Relaxed structures: PtAu4

In PtAu4, a fraction x of the Pt atoms was replaced by Ni. Every composition used one cell of 10 atoms with 2 of these sites, and the atoms and the lattice relaxed.

PtAu4 (I4/m), relaxed in MS-B86bl (VASP):
{"group": "I4/m", "cell": {"a": 6.394, "c": 4.056}, "sites": [["Au", "8h", 0.1013, 0.2983, 0.5], ["Pt", "2a", 0, 0, 0]]}

PtAu4 (I4/m), relaxed in HISS (our DFT code):
{"group": "I4/m", "cell": {"a": 6.428, "c": 4.101}, "sites": [["Au", "8h", 0.1011, 0.2981, 0.5], ["Pt", "2a", 0, 0, 0]]}

PtAu4 (I4/m), relaxed in vdW-DF (SIESTA):
{"group": "I4/m", "cell": {"a": 6.611, "c": 4.203}, "sites": [["Au", "8h", 0.1007, 0.2984, 0.5], ["Pt", "2a", 0, 0, 0]]}

NiPtAu8 (P4/m), relaxed in PBEsol (our DFT code):
{"group": "P4/m", "cell": {"a": 6.347, "c": 4.007}, "sites": [["Au", "4j", 0.1998, 0.3918, 0], ["Au", "4k", 0.0977, 0.7063, 0.5], ["Ni", "1a", 0, 0, 0], ["Pt", "1d", 0.5, 0.5, 0.5]]}

NiPtAu8 (P4/m), relaxed in MS-B86bl (VASP):
{"group": "P4/m", "cell": {"a": 6.353, "c": 4.009}, "sites": [["Au", "4j", 0.2, 0.3918, 0], ["Au", "4k", 0.0978, 0.7062, 0.5], ["Ni", "1a", 0, 0, 0], ["Pt", "1d", 0.5, 0.5, 0.5]]}

NiPtAu8 (P4/m), relaxed in HSE06 (our DFT code):
{"group": "P4/m", "cell": {"a": 6.393, "c": 4.058}, "sites": [["Au", "4j", 0.2001, 0.3919, 0], ["Au", "4k", 0.0979, 0.7061, 0.5], ["Ni", "1a", 0, 0, 0], ["Pt", "1d", 0.5, 0.5, 0.5]]}

NiPtAu8 (P4/m), relaxed in HISS (our DFT code):
{"group": "P4/m", "cell": {"a": 6.38, "c": 4.058}, "sites": [["Au", "4j", 0.2001, 0.3921, 0], ["Au", "4k", 0.0979, 0.706, 0.5], ["Ni", "1a", 0, 0, 0], ["Pt", "1d", 0.5, 0.5, 0.5]]}

NiPtAu8 (P4/m), relaxed in vdW-DF (SIESTA):
{"group": "P4/m", "cell": {"a": 6.56, "c": 4.165}, "sites": [["Au", "4j", 0.2, 0.3915, 0], ["Au", "4k", 0.0976, 0.7058, 0.5], ["Ni", "1a", 0, 0, 0], ["Pt", "1d", 0.5, 0.5, 0.5]]}

NiAu4 (I4/m), relaxed in r2SCAN (our DFT code):
{"group": "I4/m", "cell": {"a": 6.396, "c": 3.948}, "sites": [["Au", "8h", 0.1016, 0.2936, 0.5], ["Ni", "2a", 0, 0, 0]]}

NiAu4 (I4/m), relaxed in HSE06 (our DFT code):
{"group": "I4/m", "cell": {"a": 6.373, "c": 3.982}, "sites": [["Au", "8h", 0.1021, 0.2947, 0.5], ["Ni", "2a", 0, 0, 0]]}

NiAu4 (I4/m), relaxed in HISS (our DFT code):
{"group": "I4/m", "cell": {"a": 6.392, "c": 3.941}, "sites": [["Au", "8h", 0.1009, 0.2941, 0.5], ["Ni", "2a", 0, 0, 0]]}
